Crystal record: Cs2Rb2MgCd3P4 (Fmm2)

This crystal was derived from CsRbMg2P2 (P4mm) by replacing 75% of the Mg by Cd in an ordered pattern.

Our DFT code relaxed the cell in r2SCAN, with our DFT code's soft PAW datasets, plane waves to 500 eV, Gaussian smearing of 0.02 eV. That geometry also served for the hybrid HSE06 (VASP). A copy was also relaxed with PBEsol (our DFT code).

Computing times, on virtual CPUs of a shared AMD EPYC server
Method | k-points | One run
r2SCAN (our DFT code) | 4×4×4 | 95 s on 1 CPU
PBEsol (our DFT code) | 4×4×4 | 47 s on 1 CPU
DD-r2SCANH (VASP) | 3×3×3 | not given
HSE06 (VASP) | 3×3×3 | not given
One run is the wall time to compute the 12-atom cell from scratch, at fixed geometry with those k-points, plus any analysis of its bands, orbitals and charges, which differs between methods. One run of DD-r2SCANH (VASP) leaves out the run for its permittivity.

The formation energy's elemental references include orthorhombic P.

The crystal is orthorhombic (Fmm2). Its primitive cell in extended XYZ format, in Å:
12
Lattice="-4.5237 4.5233 0 -4.5237 -4.5233 0 4.5237 0 8.4311" pbc="T T T"
Cd 2.262 0 5.391
Cd -2.262 0 5.391
Cd 0 2.262 5.396
Mg 0 -2.262 5.386
P 0 -0.047 3.884
P -4.524 0.047 3.884
P -2.215 -2.262 6.872
P -2.308 2.262 6.872
Rb -2.308 -2.262 2.527
Rb -2.216 2.262 2.527
Cs -4.524 4.479 0.011
Cs -4.524 0.045 0.011

Band gap (eV): r2SCAN gives 1.09, HSE06 gives 1.42, PBEsol gives 0.72
Formation energy (eV/atom): r2SCAN gives −0.546, PBEsol gives −0.435
Volume per atom (Å³): r2SCAN gives 28.75, PBEsol gives 27.64
Bulk modulus (GPa): PBEsol gives 23
Harmonic-mean electron mass (m_e): r2SCAN gives 0.243, PBEsol gives 0.189

In r2SCAN the gap is indirect; the valence edge is mainly P p.

At 0 K, r2SCAN finds no imaginary vibration at the zone centre. Its r2SCAN energy of mixing from CsRbMg2P2 and CsRbCd2P2 in the P4mm structure is −3 meV/atom.